Relaxed structures from a DFT study of Si on Se's site in ZnSe (F-43m)

They can include metastable forms and reference structures, such as a clean host or a free molecule. Learned potentials proposed many of the starting structures, and made any amorphous part.

A periodic cell (Se26SiZn27, charge +1, atomic moments summing to 0.6 μB), relaxed in r2SCAN:
54
Lattice="-8.4998 0 8.4998 0 8.4998 8.4998 -8.4998 8.4998 0" pbc="T T T"
Zn -8.502 5.707 2.802
Zn -0.219 3.061 3.005
Se -4.251 4.236 4.216
Se -7.069 7.094 4.227
Se -9.924 9.871 4.218
Zn -5.654 5.68 5.624
Zn -2.839 8.461 5.642
Zn -2.852 2.853 5.65
Zn -0.023 5.683 5.662
Zn -8.466 8.488 5.663
Zn -5.648 11.316 5.677
Se -7.106 4.267 7.035
Se -9.929 7.096 7.053
Se -4.259 7.069 7.067
Se -12.782 9.897 7.085
Se -7.089 9.92 7.071
Se -9.92 12.733 7.063
Zn -5.659 2.93 8.434
Zn -2.887 11.322 8.439
Zn -14.187 5.701 8.486
Zn -8.493 5.704 8.454
Zn -2.833 5.674 8.465
Zn -11.322 8.502 8.5
Zn -5.674 8.505 8.47
Zn -8.495 11.343 8.495
Se -9.938 4.252 9.835
Si -15.441 9.724 9.757
Se -12.768 7.112 9.91
Se -7.096 7.094 9.889
Se -9.92 9.924 9.9
Se -4.271 9.923 9.885
Se -12.747 12.749 9.91
Se -7.092 12.77 9.897
Se -9.925 15.6 9.873
Zn -11.353 5.686 11.308
Zn -5.669 5.702 11.284
Zn -8.502 8.519 11.31
Zn -2.877 8.489 11.266
Zn -11.318 11.342 11.329
Zn -5.688 11.346 11.298
Zn -14.148 8.605 11.366
Se -9.912 7.068 12.715
Se -7.094 9.929 12.725
Se -15.549 12.75 12.736
Se -9.916 12.784 12.718
Se -12.765 15.591 12.728
Se -12.703 9.927 12.776
Zn -5.702 8.5 14.127
Zn -8.523 11.346 14.122
Zn -11.342 14.18 14.135
Se -9.977 9.936 15.505
Se -12.771 12.787 15.563
Se -15.609 15.609 15.577
Zn -8.568 8.617 16.944

A periodic cell (Se26SiZn27, charge +1, atomic moments summing to 0.5 μB), relaxed in r2SCAN:
54
Lattice="-8.4998 0 8.4998 0 8.4998 8.4998 -8.4998 8.4998 0" pbc="T T T"
Zn -2.805 5.526 2.841
Zn -8.482 5.715 2.799
Zn -0.179 3.017 3.005
Se -7.043 7.163 4.159
Se -9.917 9.85 4.248
Se -4.313 4.179 4.256
Zn -2.692 2.979 5.519
Zn -5.671 5.755 5.597
Zn -2.804 8.426 5.629
Zn -8.515 14.028 5.635
Zn -8.444 8.463 5.683
Zn -5.605 11.247 5.67
Se -7.175 4.374 6.976
Se -9.971 7.133 7.069
Se -4.24 7.066 7.067
Se -7.07 9.889 7.088
Se -9.929 12.677 7.142
Se -13.174 9.735 7.513
Zn -8.4 0.09 8.367
Zn -2.848 11.255 8.431
Zn -5.726 3.328 8.535
Zn -8.54 5.748 8.476
Zn -2.775 5.754 8.498
Zn -5.663 8.472 8.49
Zn -8.49 11.256 8.539
Zn -5.664 14.083 8.489
Zn -11.377 8.417 8.616
Si -14.983 9.608 9.315
Se -9.894 4.174 9.827
Se -7.092 7.077 9.919
Se -9.937 9.87 9.944
Se -4.261 9.894 9.896
Se -7.104 12.706 9.926
Se -9.834 15.672 9.865
Se -12.714 6.892 9.957
Se -12.663 12.867 9.996
Zn -14.055 8.574 11.224
Zn -2.857 8.47 11.271
Zn -5.715 11.262 11.312
Zn -5.654 5.747 11.365
Zn -8.525 8.453 11.354
Zn -11.304 11.324 11.362
Se -9.907 6.96 12.737
Se -15.501 12.673 12.726
Se -9.902 12.8 12.72
Se -12.68 9.87 12.75
Se -7.114 9.872 12.764
Se -12.745 15.636 12.794
Zn -8.542 11.326 14.119
Zn -5.784 8.427 14.208
Zn -11.338 14.163 14.157
Se -9.93 9.878 15.502
Se -15.628 15.4 15.542
Se -12.731 12.709 15.553

A periodic cell (Se63SiZn64, charge -2), relaxed in r2SCAN:
128
Lattice="-11.333 0 11.333 0 11.333 11.333 -11.333 11.333 0" pbc="T T T"
Zn -5.65 2.828 2.829
Zn -8.505 5.684 2.828
Zn -11.341 8.539 2.841
Zn -14.127 11.326 2.84
Se -4.252 4.253 4.254
Se -7.081 7.084 4.252
Se -9.904 9.896 4.267
Se -12.774 12.759 4.274
Zn -11.34 11.326 5.626
Zn -8.504 2.828 5.683
Zn -11.341 5.668 5.675
Zn -5.67 5.669 5.663
Zn -8.521 8.504 5.665
Zn -16.995 11.322 5.671
Zn -14.167 14.153 5.667
Se -7.079 4.253 7.082
Se -9.92 7.08 7.084
Se -4.25 7.085 7.083
Se -12.751 9.908 7.084
Se -7.081 9.914 7.081
Se -15.582 12.741 7.083
Se -9.918 12.746 7.068
Se -12.753 15.586 7.085
Zn -11.335 2.834 8.546
Zn -14.163 5.658 8.503
Zn -8.519 5.666 8.502
Zn -11.342 8.491 8.497
Zn -5.67 8.509 8.502
Zn -19.826 11.326 8.539
Zn -14.17 11.322 8.495
Zn -8.505 11.337 8.483
Zn -16.999 14.153 8.499
Zn -11.329 14.161 8.483
Zn -14.163 17.002 8.502
Se -9.897 4.264 9.9
Se -12.749 7.075 9.917
Se -7.079 7.084 9.912
Se -15.581 9.908 9.913
Se -9.914 9.909 9.915
Se -4.248 9.914 9.915
Se -12.752 12.749 9.914
Se -7.081 12.743 9.914
Se -18.391 12.758 9.892
Se -15.58 15.586 9.913
Se -9.92 15.582 9.914
Se -12.751 18.416 9.914
Zn -14.12 2.835 11.331
Zn -11.336 5.619 11.331
Zn -16.991 5.668 11.325
Zn -19.825 8.538 11.325
Zn -14.168 8.49 11.324
Zn -8.505 8.482 11.338
Zn -17.038 11.325 11.326
Zn -11.337 11.328 11.328
Zn -5.65 11.338 11.339
Zn -14.183 14.161 11.337
Zn -8.495 14.171 11.328
Zn -11.328 17.017 11.338
Zn -22.561 11.429 11.441
Zn -19.924 14.063 11.427
Zn -17.002 17 11.35
Zn -14.165 19.836 11.352
Se -15.582 7.08 12.746
Se -7.08 9.909 12.748
Se -15.597 12.745 12.748
Se -9.916 12.747 12.75
Si -21.25 12.762 12.749
Se -18.397 15.599 12.733
Se -12.752 15.582 12.746
Se -12.769 21.228 12.739
Se -12.767 4.265 12.769
Se -9.916 7.064 12.75
Se -18.398 9.896 12.761
Se -12.751 9.909 12.752
Se -4.234 12.745 12.752
Se -7.08 15.582 12.754
Se -15.583 18.413 12.755
Se -9.916 18.429 12.75
Zn -14.164 5.667 14.148
Zn -17.001 8.504 14.146
Zn -19.94 11.43 14.057
Zn -22.573 14.064 14.073
Zn -11.328 8.483 14.162
Zn -14.182 11.337 14.161
Zn -8.495 11.328 14.171
Zn -17.044 14.168 14.169
Zn -11.338 14.171 14.172
Zn -19.83 16.954 14.169
Zn -14.174 17.002 14.175
Zn -16.996 19.824 14.176
Se -12.754 7.084 15.588
Se -15.585 9.914 15.585
Se -9.917 9.909 15.586
Se -18.405 12.73 15.594
Se -12.751 12.743 15.586
Se -7.08 12.748 15.586
Se -21.267 15.599 15.601
Se -15.582 15.576 15.582
Se -9.912 15.582 15.586
Se -18.415 18.409 15.584
Se -12.751 18.408 15.586
Se -15.583 21.241 15.587
Zn -14.164 8.509 16.997
Zn -11.327 11.337 17.016
Zn -17.004 11.36 16.995
Zn -19.83 14.169 16.954
Zn -14.171 14.174 17.006
Zn -22.648 17 16.997
Zn -17 16.992 16.998
Zn -19.823 19.824 17.003
Zn -14.167 19.827 17.001
Se -12.752 9.914 18.419
Se -9.914 12.745 18.432
Se -15.583 12.752 18.417
Se -18.417 15.576 18.416
Se -12.747 15.575 18.418
Se -21.245 18.413 18.416
Se -15.581 18.403 18.417
Se -18.412 21.241 18.416
Zn -14.163 11.36 19.836
Zn -16.994 14.174 19.828
Zn -19.824 17.002 19.825
Zn -22.646 19.837 19.834
Zn -16.997 19.826 19.831
Se -12.761 12.728 21.239
Se -18.413 18.408 21.247
Se -21.261 21.229 21.232
Se -15.581 15.576 21.252

A periodic cell (Se63SiZn64, atomic moments summing to 1.1 μB), relaxed in r2SCAN:
128
Lattice="-11.333 0 11.333 0 11.333 11.333 -11.333 11.333 0" pbc="T T T"
Zn -0.015 2.83 2.837
Zn -8.502 5.678 2.831
Zn -2.837 5.666 2.834
Zn -11.322 8.537 2.829
Zn -5.668 8.503 2.835
Se -4.248 4.239 4.249
Se -12.744 12.724 4.247
Se -7.078 7.078 4.254
Se -9.884 9.92 4.252
Zn -11.333 5.68 5.655
Zn -5.665 5.663 5.666
Zn -14.164 8.503 5.663
Zn -8.495 8.498 5.669
Zn -2.829 8.489 5.665
Zn -11.309 11.313 5.666
Zn -5.636 11.314 5.698
Zn -14.163 14.163 5.665
Zn -8.48 14.16 5.678
Zn -11.331 16.995 5.669
Se -7.083 4.24 7.083
Se -9.918 7.08 7.085
Se -4.248 7.074 7.085
Se -12.748 9.915 7.084
Se -7.077 9.904 7.092
Se -15.583 12.738 7.083
Se -9.915 12.748 7.087
Se -12.747 15.573 7.085
Zn -8.497 5.668 8.493
Zn -17.002 8.503 8.502
Zn -11.333 8.5 8.501
Zn -5.666 8.489 8.504
Zn -14.162 11.329 8.506
Zn -8.495 11.334 8.498
Zn -2.859 11.316 8.472
Zn -17.002 14.163 8.503
Zn -11.327 14.165 8.505
Zn -14.164 16.997 8.502
Zn -8.499 17.011 8.51
Se -9.931 4.248 9.901
Se -12.752 7.08 9.915
Se -7.086 7.071 9.923
Se -15.585 9.916 9.921
Se -9.914 9.915 9.915
Se -4.253 9.907 9.915
Se -18.419 12.724 9.92
Se -12.747 12.746 9.92
Se -7.081 12.75 9.914
Se -15.582 15.572 9.919
Se -9.915 15.584 9.92
Se -12.75 18.414 9.916
Zn -11.345 0.15 11.299
Zn -8.513 2.828 11.3
Zn -17.01 5.68 11.333
Zn -11.336 5.67 11.331
Zn -19.836 8.538 11.345
Zn -14.166 8.502 11.334
Zn -8.5 8.501 11.333
Zn -2.825 8.509 11.334
Zn -11.331 11.332 11.335
Zn -5.665 11.336 11.328
Zn -14.162 14.165 11.339
Zn -8.498 14.169 11.332
Zn -17.001 16.992 11.335
Zn -11.329 17.009 11.337
Zn -17.004 11.315 11.36
Se -12.754 4.24 12.74
Se -15.581 7.08 12.749
Se -9.917 7.077 12.749
Se -7.082 9.916 12.747
Se -9.916 12.749 12.75
Se -4.252 12.749 12.749
Se -7.086 15.586 12.749
Se -15.583 18.414 12.749
Se -9.916 18.427 12.75
Se -12.726 21.276 12.719
Se -18.425 9.93 12.787
Se -12.751 9.915 12.752
Si -21.233 12.677 12.762
Se -15.58 12.748 12.751
Se -18.425 15.557 12.752
Se -12.746 15.584 12.75
Zn -2.83 11.318 14.143
Zn -8.5 5.662 14.163
Zn -11.333 8.502 14.165
Zn -5.669 8.5 14.165
Zn -14.169 11.335 14.171
Zn -8.502 11.334 14.164
Zn -19.824 11.464 14.196
Zn -16.993 14.16 14.183
Zn -11.334 14.169 14.167
Zn -5.671 14.167 14.161
Zn -14.158 17.01 14.166
Se -12.743 7.071 15.579
Se -15.575 9.904 15.589
Se -9.918 9.915 15.584
Se -7.085 12.747 15.58
Se -12.752 12.75 15.585
Se -21.24 15.565 15.583
Se -15.575 15.593 15.579
Se -9.916 15.585 15.579
Se -18.416 18.408 15.581
Se -12.742 18.433 15.572
Se -15.581 21.248 15.578
Se -18.348 12.752 15.653
Zn -8.5 8.499 16.995
Zn -11.337 11.336 17
Zn -5.671 11.329 16.993
Zn -14.169 14.172 16.998
Zn -8.504 14.167 16.994
Zn -16.997 17.001 17.002
Se -12.751 9.907 18.411
Se -9.916 12.749 18.412
Se -15.58 12.756 18.419
Se -18.418 15.594 18.427
Se -12.751 15.597 18.401
Se -21.248 18.414 18.416
Se -15.584 18.42 18.415
Se -18.419 21.247 18.415
Zn -11.333 8.507 19.837
Zn -8.519 11.318 19.831
Zn -16.999 14.172 19.831
Zn -11.351 14.168 19.812
Zn -14.17 17.003 19.829
Se -12.815 12.766 21.181
Se -15.595 15.596 21.249
Se -18.426 18.434 21.259
Se -21.274 21.267 21.262
Zn -14.182 14.167 22.649

A periodic cell (Se63SiZn64, charge +2), relaxed in r2SCAN:
128
Lattice="-11.333 0 11.333 0 11.333 11.333 -11.333 11.333 0" pbc="T T T"
Zn -11.306 8.563 2.797
Zn -2.828 5.646 2.851
Zn -5.566 8.359 2.929
Zn -0.31 3.15 3.153
Se -9.872 9.981 4.189
Se -4.25 4.23 4.269
Se -7.091 7.043 4.289
Se -12.759 12.713 4.265
Zn -8.493 8.555 5.626
Zn -5.663 5.666 5.681
Zn -14.161 8.511 5.653
Zn -2.821 8.474 5.695
Zn -11.279 11.32 5.678
Zn -5.663 11.314 5.662
Zn -8.475 14.119 5.687
Zn -14.164 14.164 5.687
Zn -11.33 17.012 5.713
Se -9.938 7.148 7.034
Se -7.14 4.256 7.095
Se -4.253 7.064 7.11
Se -12.752 9.936 7.071
Se -7.086 9.923 7.082
Se -15.585 12.71 7.095
Se -9.915 12.75 7.098
Se -12.754 15.575 7.108
Zn -5.385 3.139 8.225
Zn -2.902 11.316 8.438
Zn -8.52 5.797 8.451
Zn -11.342 8.53 8.498
Zn -5.665 8.521 8.493
Zn -14.137 11.323 8.537
Zn -8.495 11.335 8.512
Zn -11.325 14.165 8.521
Zn -5.677 14.16 8.492
Zn -14.166 17.005 8.53
Zn -8.499 16.963 8.501
Zn -11.395 19.759 8.504
Se -10.01 4.363 9.831
Se -12.779 7.117 9.902
Se -7.094 7.115 9.921
Se -15.608 9.934 9.922
Se -9.927 9.929 9.919
Se -4.262 9.929 9.916
Se -12.739 12.744 9.931
Se -7.089 12.756 9.918
Se -9.917 15.576 9.929
Se -15.586 15.587 9.996
Se -12.775 18.393 9.96
Se -18.913 12.494 10.44
Zn -8.249 3.429 11.047
Zn -11.366 5.771 11.349
Zn -14.181 8.516 11.348
Zn -8.509 8.545 11.339
Zn -2.806 8.571 11.334
Zn -5.689 11.341 11.33
Zn -8.502 14.162 11.343
Zn -2.896 14.155 11.307
Zn -5.66 16.971 11.34
Zn -5.639 5.785 11.354
Zn -11.332 11.331 11.359
Zn -14.129 14.131 11.368
Zn -11.327 16.984 11.351
Zn -8.444 19.708 11.355
Zn -16.948 11.191 11.514
Si -20.646 12.091 12.047
Se -12.751 4.238 12.697
Se -15.541 7.027 12.744
Se -4.271 12.758 12.748
Se -12.694 21.35 12.699
Se -9.932 7.124 12.759
Se -18.322 9.696 12.825
Se -12.761 9.916 12.763
Se -7.092 9.931 12.762
Se -15.578 12.737 12.775
Se -9.923 12.752 12.76
Se -12.755 15.58 12.766
Se -7.086 15.578 12.756
Se -18.367 15.679 12.828
Se -9.921 18.392 12.773
Se -15.551 18.483 12.766
Zn -19.708 11.339 14.084
Zn -2.857 11.332 14.121
Zn -8.53 5.769 14.197
Zn -11.361 8.518 14.198
Zn -5.676 8.53 14.18
Zn -14.158 11.318 14.202
Zn -8.524 11.335 14.169
Zn -16.957 14.151 14.205
Zn -11.338 14.163 14.177
Zn -5.681 14.172 14.171
Zn -14.15 17.032 14.162
Zn -8.499 16.982 14.179
Se -12.734 18.474 15.544
Se -12.743 7.054 15.599
Se -15.56 9.884 15.612
Se -9.928 9.921 15.601
Se -18.394 12.736 15.571
Se -12.757 12.753 15.597
Se -7.096 12.75 15.58
Se -21.206 15.592 15.609
Se -15.578 15.618 15.573
Se -9.926 15.579 15.595
Se -18.418 18.452 15.614
Se -15.581 21.274 15.586
Zn -8.515 8.526 17.025
Zn -11.361 11.326 17
Zn -5.703 11.332 16.979
Zn -8.521 14.142 16.976
Zn -14.175 14.187 16.988
Zn -17.002 17.009 17.006
Zn -11.339 17.043 16.957
Se -12.748 9.896 18.436
Se -9.933 12.744 18.423
Se -15.605 12.765 18.379
Se -18.416 15.573 18.4
Se -12.762 15.634 18.377
Se -21.238 18.412 18.44
Se -15.584 18.438 18.404
Se -18.42 21.275 18.455
Zn -8.654 11.221 19.798
Zn -11.383 14.18 19.752
Zn -14.181 17.017 19.822
Zn -17.001 19.822 19.839
Se -12.846 12.801 21.135
Se -15.592 15.587 21.226
Se -18.389 18.366 21.228
Se -21.269 21.122 21.298
Zn -11.411 11.5 22.511

A periodic cell (Se63SiZn64, charge +4), relaxed in r2SCAN:
128
Lattice="-11.333 0 11.333 0 11.333 11.333 -11.333 11.333 0" pbc="T T T"
Zn -8.482 5.662 2.852
Zn -5.636 8.48 2.851
Zn -3.086 5.938 3.124
Zn -8.141 10.995 3.197
Zn -0.266 3.111 3.262
Se -4.241 4.201 4.273
Se -7.062 7.074 4.266
Se -9.934 9.895 4.281
Se -12.767 12.694 4.295
Zn -5.652 5.66 5.683
Zn -14.162 8.502 5.672
Zn -8.476 8.478 5.696
Zn -2.819 8.495 5.687
Zn -16.996 11.325 5.67
Zn -11.297 11.331 5.743
Zn -5.626 11.316 5.704
Zn -8.486 14.135 5.748
Zn -14.165 14.151 5.749
Zn -11.309 16.997 5.749
Se -7.064 4.207 7.087
Se -9.947 7.088 7.08
Se -4.232 7.072 7.096
Se -12.755 9.918 7.085
Se -7.061 9.903 7.099
Se -15.58 12.718 7.104
Se -9.905 12.743 7.124
Se -12.733 15.569 7.11
Zn -8.269 5.888 8.284
Zn -3.04 11.098 8.282
Zn -16.996 8.503 8.505
Zn -5.644 8.492 8.509
Zn -11.328 8.555 8.507
Zn -14.146 11.332 8.528
Zn -8.478 11.32 8.516
Zn -16.948 14.156 8.511
Zn -11.324 14.162 8.543
Zn -5.705 14.168 8.515
Zn -14.158 16.988 8.521
Zn -8.487 16.979 8.532
Zn -11.313 19.761 8.505
Se -10.013 4.212 9.945
Se -12.782 7.125 9.887
Se -15.588 9.92 9.917
Se -9.906 9.923 9.926
Se -18.399 12.699 9.91
Se -12.737 12.739 9.932
Se -7.083 12.747 9.927
Se -15.569 15.565 9.938
Se -9.901 15.573 9.933
Se -12.733 18.396 9.936
Se -7.059 7.083 9.963
Se -4.236 9.9 9.969
Zn -8.175 3.061 11.106
Zn -0.271 10.92 11.057
Zn -11.307 5.928 11.319
Zn -14.157 8.56 11.339
Zn -8.483 8.552 11.335
Zn -11.315 11.346 11.345
Zn -5.709 11.33 11.335
Zn -14.129 14.161 11.344
Zn -8.505 14.157 11.349
Zn -3.052 14.164 11.336
Zn -16.947 16.992 11.35
Zn -11.323 16.964 11.345
Zn -5.711 16.993 11.338
Zn -16.939 11.337 11.367
Zn -14.165 19.762 11.356
Zn -8.491 19.77 11.373
Si -11.021 2.598 11.533
Se -12.593 4.122 12.608
Se -15.579 7.085 12.722
Se -18.39 9.896 12.735
Se -9.879 7.131 12.783
Se -12.739 9.928 12.758
Se -7.069 9.912 12.768
Se -15.554 12.746 12.761
Se -9.902 12.741 12.762
Se -4.285 12.728 12.775
Se -18.402 15.59 12.804
Se -12.737 15.572 12.764
Se -7.086 15.579 12.758
Se -15.58 18.4 12.785
Se -9.907 18.386 12.761
Se -12.767 21.216 12.809
Zn -8.486 5.715 14.181
Zn -11.329 8.554 14.172
Zn -14.154 11.326 14.181
Zn -8.493 11.335 14.168
Zn -2.879 11.331 14.177
Zn -16.939 14.143 14.171
Zn -11.315 14.16 14.158
Zn -5.711 14.17 14.172
Zn -14.141 16.983 14.173
Zn -16.994 19.834 14.181
Zn -11.296 19.774 14.174
Se -12.687 7.085 15.615
Se -15.563 9.902 15.6
Se -9.894 9.911 15.589
Se -12.74 12.748 15.576
Se -7.071 12.734 15.588
Se -18.376 12.777 15.626
Se -21.181 15.603 15.633
Se -15.585 15.59 15.585
Se -9.908 15.58 15.579
Se -18.402 18.418 15.598
Se -12.752 18.425 15.584
Se -15.579 21.242 15.595
Zn -11.33 11.329 16.947
Zn -14.158 14.168 16.947
Zn -8.485 14.171 16.949
Zn -11.328 16.999 16.949
Zn -16.992 17.002 17.006
Zn -19.818 19.836 17.003
Se -12.689 9.898 18.423
Se -9.883 12.721 18.365
Se -15.571 12.785 18.425
Se -18.404 15.59 18.423
Se -12.788 15.624 18.378
Se -21.205 18.407 18.432
Se -15.59 18.43 18.411
Se -18.405 21.242 18.42
Zn -11.316 14.185 19.564
Zn -8.49 11.328 19.788
Zn -14.188 17.033 19.812
Se -15.602 15.615 21.225
Se -21.187 21.209 21.231
Se -12.628 12.874 21.336
Se -18.409 18.422 21.251

A periodic cell (Se63SiZn64, charge -1, atomic moments summing to 0.6 μB), relaxed in r2SCAN:
128
Lattice="-11.333 0 11.333 0 11.333 11.333 -11.333 11.333 0" pbc="T T T"
Zn -5.656 2.829 2.825
Zn -8.503 5.674 2.83
Zn -11.336 8.522 2.834
Zn -5.665 8.491 2.827
Zn -14.116 11.335 2.819
Se -4.24 4.241 4.247
Se -12.679 12.783 4.184
Se -7.075 7.065 4.257
Se -9.902 9.875 4.277
Zn -11.323 11.334 5.624
Zn -14.129 14.143 5.63
Zn -5.663 5.652 5.668
Zn -14.164 8.503 5.665
Zn -8.502 8.484 5.674
Zn -2.832 8.496 5.663
Zn -16.993 11.332 5.669
Zn -5.662 11.336 5.672
Se -7.085 4.242 7.091
Se -9.921 7.075 7.088
Se -4.25 7.074 7.083
Se -12.749 9.93 7.072
Se -7.078 9.904 7.087
Se -9.912 12.746 7.072
Se -15.582 12.761 7.083
Se -12.746 15.575 7.076
Zn -14.167 5.667 8.499
Zn -8.507 5.669 8.499
Zn -17 8.503 8.502
Zn -11.337 8.509 8.487
Zn -5.668 8.496 8.503
Zn -19.841 11.333 8.542
Zn -14.172 11.332 8.497
Zn -8.498 11.334 8.488
Zn -17.036 14.142 8.535
Zn -11.325 14.162 8.491
Zn -14.17 16.984 8.497
Zn -11.331 19.816 8.492
Se -9.944 4.283 9.895
Se -12.764 7.107 9.905
Se -7.084 7.077 9.918
Se -15.599 9.932 9.921
Se -9.913 9.915 9.915
Se -4.251 9.904 9.913
Se -12.75 12.75 9.916
Se -7.078 12.745 9.913
Se -15.592 15.573 9.92
Se -9.916 15.581 9.914
Se -12.757 18.397 9.909
Se -18.484 12.782 9.983
Zn -14.134 2.821 11.317
Zn -16.993 5.666 11.327
Zn -11.351 5.684 11.319
Zn -19.828 8.521 11.332
Zn -14.181 8.511 11.33
Zn -8.501 8.496 11.335
Zn -17.049 11.334 11.347
Zn -11.335 11.332 11.331
Zn -5.653 11.335 11.332
Zn -14.176 14.162 11.341
Zn -8.494 14.168 11.328
Zn -17.003 16.998 11.343
Zn -11.329 17.007 11.336
Zn -14.167 19.823 11.338
Zn -22.583 11.378 11.376
Zn -8.658 2.898 11.463
Se -12.755 4.272 12.735
Se -15.578 7.076 12.747
Se -7.079 9.915 12.748
Se -9.916 12.749 12.75
Se -4.235 12.747 12.746
Se -12.752 15.581 12.75
Se -9.915 18.418 12.75
Se -12.759 21.221 12.725
Se -9.915 7.08 12.751
Se -18.406 9.889 12.774
Se -12.752 9.915 12.753
Si -21.249 12.658 12.75
Se -15.596 12.747 12.754
Se -18.408 15.605 12.768
Se -7.08 15.581 12.75
Se -15.586 18.409 12.754
Zn -11.168 2.901 14.037
Zn -19.913 11.378 14.122
Zn -14.163 5.666 14.157
Zn -11.331 8.496 14.165
Zn -14.179 11.334 14.168
Zn -8.498 11.332 14.168
Zn -17.028 14.155 14.185
Zn -11.338 14.168 14.171
Zn -19.813 17.018 14.182
Zn -14.171 17 14.174
Zn -16.983 19.845 14.17
Se -12.748 7.077 15.582
Se -15.581 9.905 15.587
Se -9.918 9.915 15.586
Se -18.4 12.719 15.604
Se -12.753 12.745 15.588
Se -7.081 12.75 15.584
Se -21.218 15.618 15.608
Se -15.586 15.579 15.585
Se -9.916 15.581 15.586
Se -18.399 18.441 15.597
Se -12.752 18.412 15.584
Se -15.564 21.265 15.58
Zn -11.334 11.334 17.012
Zn -19.807 14.156 16.982
Zn -14.174 14.169 17.005
Zn -8.507 14.162 17.009
Zn -22.658 17.002 17.001
Zn -16.996 17.001 17.002
Zn -11.34 17.001 17.003
Zn -19.828 19.843 17.013
Se -12.753 9.903 18.413
Se -15.582 12.743 18.417
Se -9.919 12.746 18.429
Se -18.408 15.581 18.42
Se -12.753 15.581 18.415
Se -21.242 18.408 18.412
Se -15.581 18.418 18.417
Se -18.415 21.263 18.428
Zn -14.17 11.336 19.828
Zn -16.989 14.169 19.83
Zn -19.824 17.001 19.831
Zn -11.355 14.155 19.854
Se -12.764 12.717 21.23
Se -18.411 18.412 21.25
Se -21.262 21.207 21.221
Se -15.576 15.578 21.251

A periodic cell (Se63SiZn64, charge +1, atomic moments summing to 0.6 μB), relaxed in r2SCAN:
128
Lattice="-11.333 0 11.333 0 11.333 11.333 -11.333 11.333 0" pbc="T T T"
Zn -11.332 8.524 2.814
Zn -14.114 11.298 2.835
Zn -8.815 11.676 2.905
Zn -3.184 6.023 3.15
Zn -10.936 13.809 3.368
Se -4.236 4.184 4.249
Se -7.099 7.115 4.228
Se -9.959 9.967 4.252
Se -12.755 12.645 4.403
Zn -5.673 5.677 5.627
Zn -8.505 8.55 5.641
Zn -5.711 11.337 5.647
Zn -14.143 8.476 5.696
Zn -16.962 11.314 5.655
Zn -14.131 14.16 5.741
Zn -11.324 16.984 5.75
Zn -11.337 11.24 5.823
Zn -8.396 14.186 5.835
Se -7.049 4.235 7.021
Se -9.921 7.115 7.038
Se -4.243 7.072 7.053
Se -7.088 9.919 7.086
Se -15.571 12.726 7.101
Se -9.893 12.733 7.14
Se -12.74 15.579 7.135
Se -12.761 9.837 7.198
Zn -8.432 5.721 8.37
Zn -2.9 11.261 8.367
Zn -5.653 2.842 8.479
Zn -14.129 5.634 8.53
Zn -2.845 5.681 8.516
Zn -16.98 8.49 8.518
Zn -5.664 8.494 8.479
Zn -8.477 11.317 8.546
Zn -11.313 14.153 8.543
Zn -11.316 8.423 8.588
Zn -14.173 11.32 8.552
Zn -5.584 14.155 8.589
Zn -8.481 17.021 8.554
Se -9.849 4.257 9.704
Se -7.068 7.068 9.89
Se -9.897 9.886 9.949
Se -4.241 9.895 9.891
Se -18.404 12.728 9.87
Se -12.743 12.74 9.94
Se -7.049 12.735 9.949
Se -15.583 15.573 9.917
Se -9.903 15.583 9.938
Se -12.741 18.417 9.914
Se -12.704 6.968 10.027
Se -15.599 9.908 9.969
Zn -8.487 2.871 11.162
Zn -11.174 5.508 11.31
Zn -5.665 5.662 11.322
Zn -14.125 8.499 11.337
Zn -8.471 8.468 11.342
Zn -2.816 8.51 11.321
Zn -11.312 11.329 11.34
Zn -5.629 11.311 11.34
Zn -14.164 14.165 11.341
Zn -8.492 14.152 11.337
Zn -11.329 17.004 11.338
Zn -5.662 16.964 11.335
Zn -19.833 8.553 11.364
Zn -17.042 11.336 11.371
Si -21.65 13.128 12.45
Se -12.046 3.543 12.65
Se -15.672 7.175 12.746
Se -4.177 12.721 12.748
Se -18.444 15.542 12.712
Se -12.746 15.583 12.748
Se -15.571 18.412 12.733
Se -9.916 18.432 12.746
Se -12.697 21.289 12.697
Se -9.886 7.015 12.751
Se -12.738 9.914 12.758
Se -7.048 9.886 12.751
Se -18.625 10.129 12.809
Se -9.899 12.736 12.757
Se -15.594 12.752 12.752
Se -7.08 15.574 12.754
Zn -11.292 8.496 14.113
Zn -17.15 8.65 14.129
Zn -8.471 11.313 14.149
Zn -5.659 14.128 14.105
Zn -14.175 11.341 14.164
Zn -17.008 14.172 14.161
Zn -11.329 14.164 14.153
Zn -19.788 16.97 14.18
Zn -14.161 17.003 14.159
Zn -8.507 17.011 14.158
Zn -16.967 19.816 14.179
Se -12.689 7.071 15.585
Se -15.617 9.929 15.561
Se -9.884 9.879 15.558
Se -12.745 12.743 15.568
Se -7.04 12.722 15.558
Se -18.454 12.803 15.6
Se -15.588 15.587 15.566
Se -9.909 15.579 15.565
Se -18.376 18.386 15.595
Se -12.742 18.432 15.559
Se -15.537 21.224 15.59
Se -21.129 15.616 15.754
Zn -11.318 11.31 16.945
Zn -8.477 14.152 16.942
Zn -14.179 8.508 16.964
Zn -14.174 14.161 16.969
Zn -16.963 16.99 17.035
Zn -11.326 17.01 16.963
Zn -19.801 19.813 16.992
Se -9.883 12.716 18.344
Se -12.739 9.883 18.354
Se -15.618 12.755 18.371
Se -12.756 15.594 18.364
Se -21.219 18.416 18.435
Se -18.377 21.224 18.4
Se -18.328 15.608 18.539
Se -15.548 18.395 18.46
Zn -11.326 14.144 19.704
Zn -11.341 8.49 19.808
Zn -8.484 11.315 19.778
Se -12.775 12.672 21.023
Se -21.233 21.234 21.195
Se -18.4 18.442 21.301
Se -15.466 15.543 21.358
Zn -11.337 11.362 22.483
Zn -14.004 14.009 22.632
